Be15Zr6Fe8 (Fm-3m)

The starting structure is that of Be15Zr6Ni8 (Fm-3m), with Ni replaced by Fe.

Method
VASP relaxed the atoms and the lattice in PBE, with PBE PAW potentials (Be, Fe_pv, Zr_sv), a 520 eV cutoff, Gaussian smearing of 0.1 eV and 4×4×4 k-points along the computed cell's own vectors. The spins are collinear and spin–orbit coupling is left out, so no moment has an orbital part. An atom's moment is the part within a sphere round it, so the atoms' moments needn't add up to the cell's. In a test, such moments on V to Ni lay typically 0.2 to 0.4 μB from measured ordered moments. In a test, a search of spin orders like the one below ended with antiparallel spins for three in four known antiferromagnets, and with parallel ones for seven in eight ferromagnets.

Computing times, on virtual CPUs of a shared Intel Xeon server
Method | k-points | Work | Runs | Total CPU time
PBE (VASP) | 4×4×4 | 1 cell of 29 atoms, relaxed | 9 | 11 h
A total includes any relaxation, mostly from another method's geometry, and further runs for band edges, spin states, other properties or references, whose cells and meshes can differ.

The PBE formation energy is against the pure elements, each relaxed by the same method, and has no fitted corrections. In a test on known compounds, such values lay typically 0.05 eV per atom from measured enthalpies, and over 0.18 in one case of ten. It doesn't show whether the crystal is stable against other compounds.

Structure
The crystal is cubic (Fm-3m). Its 29-atom cell in extended XYZ format, in Å:
29
Lattice="0 5.53 5.53 5.53 0 5.53 5.53 5.53 0" pbc="T T T"
Be 9.079 9.079 9.079
Be 1.981 1.981 1.981
Be 7.511 7.511 9.079
Be 7.511 9.079 7.511
Be 3.549 3.549 1.981
Be 3.549 1.981 3.549
Be 9.079 7.511 7.511
Be 1.981 3.549 3.549
Be 5.53 2.765 2.765
Be 0 2.765 2.765
Be 2.765 5.53 2.765
Be 2.765 0 2.765
Be 2.765 2.765 5.53
Be 2.765 2.765 0
Be 5.53 5.53 5.53
Fe 6.857 6.857 6.857
Fe 4.203 4.203 4.203
Fe 4.203 4.203 6.857
Fe 4.203 6.857 4.203
Fe 6.857 6.857 4.203
Fe 6.857 4.203 6.857
Fe 6.857 4.203 4.203
Fe 4.203 6.857 6.857
Zr 8.804 5.53 5.53
Zr 2.256 5.53 5.53
Zr 5.53 8.804 5.53
Zr 5.53 2.256 5.53
Zr 5.53 5.53 8.804
Zr 5.53 5.53 2.256

Spin moments in μB, in the same order of atoms:
PBE: −0.02 −0.02 −0.02 −0.02 −0.02 −0.02 −0.02 −0.02 −0.03 −0.03 −0.03 −0.03 −0.03 −0.03 −0.06 1.73 1.73 1.73 1.73 1.73 1.73 1.73 1.73 −0.03 −0.03 −0.03 −0.03 −0.03 −0.03

Results
Property | Method and value
Net spin moment of the 29-atom cell | PBE gives 13.62 μB
Formation energy | PBE gives −0.196 eV/atom
Volume | PBE gives 11.66 Å³ per atom

In PBE the state given has parallel spins, and no gap or one of under 0.1 eV. Its spins started with sizes of 3 μB on Fe. The crystal was first relaxed from a start with parallel spins, and two other patterns of signs were then tried at that geometry. The first state is the one given. The nearest other had antiparallel spins that cancel, and lay 108 meV per atom of Fe above it. An order that wasn't tried may lie lower. The relaxation kept the symmetry of the atoms and their starting spins. Any distortions of under 0.02 Å were then averaged out.